Crystal record: Hf2Zr5CN6 (Cm)

The starting structure is that of ZrN (Fm-3m), with 2/7 of the Zr replaced by Hf and 1/7 of the N replaced by C in one ordered arrangement.

How was it computed?
We optimised the atoms and lattice with plane-wave PBEsol in VASP, keeping the symmetry. For comparison we relaxed it with the machine-learned potential PET-OMat-S.

Computing times, on virtual CPUs of a shared server
Method | k-points | One run
PBEsol (VASP) | 10×10×5 | 3.1 min on 8 CPUs
r2SCAN (VASP) | 10×10×5 | 3.2 min on 16 CPUs
PET-OMat-S | n/a | under 1 s on 1 CPU
One run is the wall time to compute the 14-atom cell from scratch, at fixed geometry with those k-points, plus any analysis of its bands, orbitals and charges, which differs between methods.

The density of states is a broadened average over interpolated bands, and can be 20% or more from the value at the Fermi level itself. The formation energy's elemental references include diamond-cubic C.

Where are the atoms?
Monoclinic, Cm (No. 8), with a = 14.049 Å, b = 3.218 Å, c = 7.891 Å, β = 112.0°
C 2a (0.5699, 0, 0.714)
N 2a (0.9946, 0, 0.997), 2a (0.2895, 0, 0.862), 2a (0.8583, 0, 0.577), 2a (0.1436, 0, 0.428), 2a (0.4261, 0, 0.276), 2a (0.7182, 0, 0.146)
Zr 2a (0.1417, 0, 0.929), 2a (0.7122, 0, 0.643), 2a (0.0008, 0, 0.500), 2a (0.2861, 0, 0.359), 2a (0.5731, 0, 0.214)
Hf 2a (0.8558, 0, 0.071), 2a (0.4300, 0, 0.784)

What does the calculation predict?
Property | PBEsol | PET-OMat-S
Formation energy (eV/atom) | −1.852 | −1.717
Volume per atom (Å³) | 11.81 | 12.14
Bulk modulus (GPa) | n/a | 236
Density of states within 0.4 eV of E_F (states/eV per atom) | 0.29 | n/a

It has no band gap in PBEsol, and the states at the Fermi level are mainly Zr d.

What is known of its stability?
At 0 K, PET-OMat-S finds no imaginary vibration in a supercell of 56 atoms.